Relaxed structures: Sb

Hydrostatic pressure was applied to Sb. The atoms and the lattice relaxed at each pressure.

Sb (R-3m), relaxed in revTPSS (VASP):
{"group": "R-3m", "cell": {"a": 4.328, "c": 11.161}, "sites": [["Sb", "6c", 0, 0, 0.2649]]}

Sb (R-3m), at 1.5 GPa, relaxed in revTPSS (VASP):
{"group": "R-3m", "cell": {"a": 4.298, "c": 10.921}, "sites": [["Sb", "6c", 0, 0, 0.263]]}

Sb (R-3m), at 1.5 GPa, relaxed in PBE+D3(BJ) (CP2K):
{"group": "R-3m", "cell": {"a": 4.307, "c": 10.95}, "sites": [["Sb", "6c", 0, 0, 0.2624]]}

Sb (R-3m), at 3 GPa, relaxed in revTPSS (VASP):
{"group": "R-3m", "cell": {"a": 4.269, "c": 10.753}, "sites": [["Sb", "6c", 0, 0, 0.2614]]}

Sb (R-3m), at 3 GPa, relaxed in PBE+D3(BJ) (CP2K):
{"group": "R-3m", "cell": {"a": 4.279, "c": 10.79}, "sites": [["Sb", "6c", 0, 0, 0.261]]}

Sb (R-3m), at 4.5 GPa, relaxed in PBEsol (VASP):
{"group": "R-3m", "cell": {"a": 4.24, "c": 10.581}, "sites": [["Sb", "6c", 0, 0, 0.259]]}

Sb (R-3m), at 4.5 GPa, relaxed in revTPSS (VASP):
{"group": "R-3m", "cell": {"a": 4.242, "c": 10.62}, "sites": [["Sb", "6c", 0, 0, 0.26]]}

Sb (R-3m), at 4.5 GPa, relaxed in PBE+D3(BJ) (CP2K):
{"group": "R-3m", "cell": {"a": 4.253, "c": 10.662}, "sites": [["Sb", "6c", 0, 0, 0.2597]]}
